Hexagonal MgTa2B6 from first principles

This crystal was derived from MgNb2B6 (P6/mmm) by replacing Nb by Ti, then replacing Ti by Ta.

VASP relaxed the cell in r2SCAN, with PBE PAW potentials (B, Mg, Ta_pv), a 520 eV cutoff, Gaussian smearing of 0.1 eV. That geometry also served for RPA@r2SCAN (VASP). A copy was also relaxed with PBEsol (VASP).

Computing times, on virtual CPUs of a shared Intel Xeon server
Method | k-points | One run
r2SCAN (VASP) | 7×7×9 | not given
r2SCAN (GPAW) | 7×7×9 | 4.5 min on 2 CPUs
PBEsol (VASP) | 7×7×9 | not given
SCAN (GPAW) | 7×7×9 | 5.9 min on 2 CPUs
HSE06 (VASP) | 8×8×10 | not given
RPA@r2SCAN (VASP) | n/a | not given
One run is the wall time to compute the 9-atom cell from scratch, at fixed geometry with those k-points, plus any analysis of its bands, orbitals and charges, which differs between methods. HSE06 (VASP) takes its exact exchange from every second k-point along each axis. The RPA's time for a cell covers about twenty starts of its program, on the primitive cell and several k-meshes, which count as one run.

The RPA's numerical error is about 5 meV per atom in a crystal with a clear gap and 15 in one without, or at times three times that, so it doesn't resolve smaller differences. The density of states is a broadened average over interpolated bands, and can be 20% or more from the value at the Fermi level itself.

Formation energy (eV/atom): r2SCAN gives −0.600, PBEsol gives −0.605, RPA@r2SCAN gives −0.591
Volume per atom (Å³): r2SCAN gives 9.09, PBEsol gives 9.01
Bulk modulus (GPa): r2SCAN gives 266, PBEsol gives 267
Density of states at E_F (states/eV per atom): r2SCAN gives 0.14, PBEsol gives 0.15
Shear modulus (GPa): r2SCAN gives 244, PBEsol gives 243
Debye temperature from elasticity (K): r2SCAN gives 809, PBEsol gives 806

It has no band gap in r2SCAN, and the states at the Fermi level are mainly Ta d. It has none in HSE06 either.

At 0 K, PBEsol finds no imaginary vibration at the zone centre.

The crystal is hexagonal (P6/mmm). Its primitive cell in fractional coordinates:
a, b, c = 5.318, 5.318, 3.339 Å; α, β, γ = 90°, 90°, 120°
B 0.3318 0 0.5
B 0.6682 0 0.5
B 0.3318 0.3318 0.5
B 0.6682 0.6682 0.5
B 0 0.3318 0.5
B 0 0.6682 0.5
Mg 0 0 0
Ta 0.3333 0.6667 0
Ta 0.6667 0.3333 0